Computed properties of AlGa5PAs2Sb3 (Cm)

This crystal was derived from Ga6PAs2Sb3 (Cm; itself made from GaAs by substitution) by replacing 16.7% of the Ga by Al in an ordered pattern.

HSE06: hybrid DFT (VASP), gave the structure
r2SCAN: meta-GGA DFT (VASP), relaxed for itself
MACE-MPA-0: machine-learned potential, relaxed for itself

Computing times, on virtual CPUs of a shared Intel Xeon server
Method | k-points | One run
HSE06 (VASP) | 3×3×1 | 5.6 min on 8 CPUs
r2SCAN (VASP) | 7×7×3 | 2.5 min on 16 CPUs
mBEEF (VASP) | 7×7×3 | 8.1 min on 4 CPUs
MACE-MPA-0 | n/a | under 1 s on 1 CPU
One run is the wall time to compute the 12-atom cell from scratch, at fixed geometry with those k-points, plus any analysis of its bands, orbitals and charges, which differs between methods. Semilocal runs correct the energies, forces and stresses of HSE06 (VASP) for a coarse k-mesh, and a single run's time leaves them out.

Spin-orbit coupling is left out of the properties listed below, though the crystal holds Sb. The formation energy's elemental references include orthorhombic P. The HSE06 k-mesh is coarse, which can put its gap about 0.1 eV off.

Monoclinic, Cm (No. 8), with a = 13.772 Å, b = 4.154 Å, c = 11.743 Å, β = 115.3°
P 2a (0.1650, 0, 0.7024)
Al 2a (0.0118, 0, 0.0117)
Ga 2a (0.3319, 0, 0.1798), 2a (0.6583, 0, 0.3263), 2a (0.0106, 0, 0.5025), 2a (0.3212, 0, 0.6664), 2a (0.6661, 0, 0.8143)
As 2a (0.5018, 0, 0.3781), 2a (0.1672, 0, 0.2147)
Sb 2a (0.8322, 0, 0.5387), 2a (0.5014, 0, 0.8721), 2a (0.8324, 0, 0.0428)

Band gap (eV): HSE06 gives 0.79, r2SCAN gives 0.34
Formation energy (eV/atom): HSE06 gives −0.340, r2SCAN gives −0.324, MACE-MPA-0 gives −0.247
Volume per atom (Å³): HSE06 gives 25.32, r2SCAN gives 25.31, MACE-MPA-0 gives 26.06
Bulk modulus (GPa): MACE-MPA-0 gives 55

In HSE06 the gap is direct; the valence edge is mainly Sb p. Local-orbital LDA in the program GPAW disagrees on the band gap, giving 0.00 eV. PBEsol in the program VASP disagrees on the band gap, giving 0.00 eV.

At 0 K, MACE-MPA-0 finds no imaginary vibration in a supercell of 48 atoms. Its HSE06 energy of mixing from Ga6PAs2Sb3 and Al6PAs2Sb3 in the Cm structure is +10 meV/atom.